Relaxed structures: CdHgZn2Se4

Shear strain was applied to CdHgZn2Se4 between [11-20] and [1-100]. The strain is the decrease of the right angle between them, in hundredths of a radian. Indices refer to the conventional cell of the ordered crystal (P3m1). Only the atoms relaxed in the strained cells.

CdHgZn2Se4 (P3m1), relaxed in HSE06 (our DFT code):
{"group": "P3m1", "cell": {"a": 4.18, "c": 13.82}, "sites": [["Cd", "1a", 0, 0, 0.7435], ["Hg", "1c", "2/3", "1/3", 0.0121], ["Se", "1a", 0, 0, 0.4373], ["Se", "1a", 0, 0, 0.935], ["Se", "1c", "2/3", "1/3", 0.2037], ["Se", "1c", "2/3", "1/3", 0.6702], ["Zn", "1a", 0, 0, 0.2582], ["Zn", "1c", "2/3", "1/3", 0.4918]]}

CdHgZn2Se4 (P3m1), relaxed in optB86b-vdW (VASP):
{"group": "P3m1", "cell": {"a": 4.17, "c": 13.912}, "sites": [["Cd", "1a", 0, 0, 0.7434], ["Hg", "1c", "2/3", "1/3", 0.0142], ["Se", "1a", 0, 0, 0.437], ["Se", "1a", 0, 0, 0.9333], ["Se", "1c", "2/3", "1/3", 0.2052], ["Se", "1c", "2/3", "1/3", 0.6682], ["Zn", "1a", 0, 0, 0.2592], ["Zn", "1c", "2/3", "1/3", 0.4913]]}

CdHgZn2Se4 (P3m1), relaxed in r2SCAN+D3(BJ)+SOC (our DFT code):
{"group": "P3m1", "cell": {"a": 4.127, "c": 13.752}, "sites": [["Cd", "1a", 0, 0, 0.7439], ["Hg", "1c", "2/3", "1/3", 0.0143], ["Se", "1a", 0, 0, 0.4367], ["Se", "1a", 0, 0, 0.9343], ["Se", "1c", "2/3", "1/3", 0.2047], ["Se", "1c", "2/3", "1/3", 0.6681], ["Zn", "1a", 0, 0, 0.2587], ["Zn", "1c", "2/3", "1/3", 0.491]]}

CdHgZn2Se4 (P3m1), +2.25% shear strain between [11-20] and [1-100], relaxed in HSE06 (our DFT code):
8
Lattice="2.1308 3.6436 0 2.0493 -3.5966 0 0 0 -13.8199" pbc="T T T"
Se 0.028 -0.001 -12.921
Cd 2.049 -3.596 -10.276
Se 2.078 1.231 -9.262
Zn 2.112 1.23 -6.796
Se 0.023 0 -6.043
Zn 4.17 0.047 -3.568
Se 2.079 1.231 -2.815
Hg 2.105 1.229 -0.167

CdHgZn2Se4 (P3m1), +2.25% shear strain between [11-20] and [1-100], relaxed in PBEsol (our DFT code):
8
Lattice="2.1053 3.6 0 2.0248 -3.5535 0 0 0 -13.7117" pbc="T T T"
Se 0.033 -0.002 -12.808
Cd 4.126 0.048 -10.194
Se 2.049 1.217 -9.171
Zn 2.087 1.216 -6.735
Se 0.024 0 -5.995
Zn 4.119 0.047 -3.546
Se 2.052 1.216 -2.808
Hg 2.085 1.213 -0.184

CdHgZn2Se4 (P3m1), +2.25% shear strain between [11-20] and [1-100], relaxed in r2SCAN (our DFT code):
8
Lattice="2.1188 3.6231 0 2.0378 -3.5763 0 0 0 -13.8278" pbc="T T T"
Se 0.034 -0.002 -12.912
Cd 4.153 0.048 -10.277
Se 2.062 1.225 -9.241
Zn 2.1 1.223 -6.794
Se 0.022 0 -6.042
Zn 4.145 0.047 -3.583
Se 2.066 1.224 -2.836
Hg 2.099 1.221 -0.193

CdHgZn2Se4 (P3m1), +2.25% shear strain between [11-20] and [1-100], relaxed in r2SCAN+D3(BJ)+SOC (our DFT code):
8
Lattice="2.1036 3.5972 0 2.0232 -3.5508 0 0 0 -13.7509" pbc="T T T"
Se 0.034 -0.001 -12.847
Cd 4.122 0.048 -10.229
Se 2.046 1.216 -9.187
Zn 2.085 1.214 -6.753
Se 0.024 -0.001 -6.005
Zn 4.116 0.047 -3.557
Se 2.05 1.215 -2.815
Hg 2.083 1.213 -0.197

CdHgZn2Se4 (P3m1), +4.5% shear strain between [11-20] and [1-100], relaxed in HSE06 (our DFT code):
8
Lattice="2.1715 3.6671 0 2.0086 -3.573 0 0 0 -13.8199" pbc="T T T"
Se 0.058 -0.005 -12.921
Cd 2.007 -3.569 -10.276
Se 2.064 1.258 -9.262
Zn 2.134 1.254 -6.797
Se 0.045 -0.001 -6.042
Zn 4.16 0.095 -3.569
Se 2.068 1.256 -2.814
Hg 2.121 1.248 -0.167

CdHgZn2Se4 (P3m1), +4.5% shear strain between [11-20] and [1-100], relaxed in PBEsol (our DFT code):
8
Lattice="2.1455 3.6232 0 1.9846 -3.5303 0 0 0 -13.7117" pbc="T T T"
Se 0.069 -0.008 -12.808
Cd 4.121 0.099 -10.194
Se 2.031 1.246 -9.171
Zn 2.108 1.239 -6.736
Se 0.047 -0.001 -5.994
Zn 4.106 0.096 -3.547
Se 2.037 1.242 -2.807
Hg 2.109 1.228 -0.185

CdHgZn2Se4 (P3m1), +4.5% shear strain between [11-20] and [1-100], relaxed in r2SCAN (our DFT code):
8
Lattice="2.1593 3.6465 0 1.9973 -3.553 0 0 0 -13.8278" pbc="T T T"
Se 0.067 -0.006 -12.912
Cd 4.149 0.098 -10.278
Se 2.046 1.252 -9.24
Zn 2.121 1.246 -6.795
Se 0.045 -0.002 -6.042
Zn 4.133 0.095 -3.584
Se 2.053 1.249 -2.835
Hg 2.119 1.24 -0.193

CdHgZn2Se4 (P3m1), +4.5% shear strain between [11-20] and [1-100], relaxed in r2SCAN+D3(BJ)+SOC (our DFT code):
8
Lattice="2.1439 3.6204 0 1.983 -3.5276 0 0 0 -13.7509" pbc="T T T"
Se 0.067 -0.005 -12.847
Cd 4.118 0.098 -10.229
Se 2.029 1.243 -9.187
Zn 2.107 1.236 -6.754
Se 0.049 -0.002 -6.004
Zn 4.106 0.094 -3.558
Se 2.037 1.24 -2.814
Hg 2.103 1.232 -0.197

CdHgZn2Se4 (P3m1), +6.75% shear strain between [11-20] and [1-100], relaxed in HSE06 (our DFT code):
8
Lattice="2.2122 3.6906 0 1.9679 -3.5495 0 0 0 -13.8199" pbc="T T T"
Se 0.085 -0.009 -12.92
Cd 1.966 -3.542 -10.276
Se 2.052 1.286 -9.261
Zn 2.156 1.277 -6.799
Se 0.068 -0.003 -6.042
Zn 4.15 0.143 -3.57
Se 2.058 1.281 -2.813
Hg 2.135 1.268 -0.167

CdHgZn2Se4 (P3m1), +6.75% shear strain between [11-20] and [1-100], relaxed in PBEsol (our DFT code):
8
Lattice="2.1858 3.6465 0 1.9443 -3.5071 0 0 0 -13.7117" pbc="T T T"
Se 0.099 -0.017 -12.807
Cd 4.118 0.152 -10.194
Se 2.016 1.276 -9.17
Zn 2.13 1.262 -6.737
Se 0.071 -0.002 -5.994
Zn 4.096 0.145 -3.549
Se 2.025 1.27 -2.807
Hg 2.126 1.241 -0.186

CdHgZn2Se4 (P3m1), +6.75% shear strain between [11-20] and [1-100], relaxed in r2SCAN (our DFT code):
8
Lattice="2.1998 3.6699 0 1.9568 -3.5296 0 0 0 -13.8278" pbc="T T T"
Se 0.099 -0.013 -12.911
Cd 4.147 0.151 -10.278
Se 2.031 1.283 -9.24
Zn 2.143 1.269 -6.796
Se 0.068 -0.004 -6.041
Zn 4.123 0.143 -3.585
Se 2.041 1.276 -2.834
Hg 2.137 1.256 -0.193

CdHgZn2Se4 (P3m1), +6.75% shear strain between [11-20] and [1-100], relaxed in optB86b-vdW (VASP):
8
Lattice="2.2071 3.6821 0 1.9633 -3.5413 0 0 0 -13.9115" pbc="T T T"
Se 0.114 -0.016 -12.981
Cd 4.143 0.154 -10.341
Se 2.022 1.289 -9.295
Zn 2.152 1.27 -6.836
Se 0.073 -0.006 -6.078
Zn 4.135 0.148 -3.608
Se 2.043 1.283 -2.853
Hg 2.161 1.257 -0.199

CdHgZn2Se4 (P3m1), +6.75% shear strain between [11-20] and [1-100], relaxed in r2SCAN+D3(BJ)+SOC (our DFT code):
8
Lattice="2.1841 3.6436 0 1.9428 -3.5043 0 0 0 -13.7509" pbc="T T T"
Se 0.102 -0.013 -12.846
Cd 4.112 0.151 -10.229
Se 2.011 1.274 -9.186
Zn 2.128 1.258 -6.755
Se 0.072 -0.005 -6.004
Zn 4.095 0.143 -3.559
Se 2.024 1.267 -2.813
Hg 2.125 1.247 -0.197
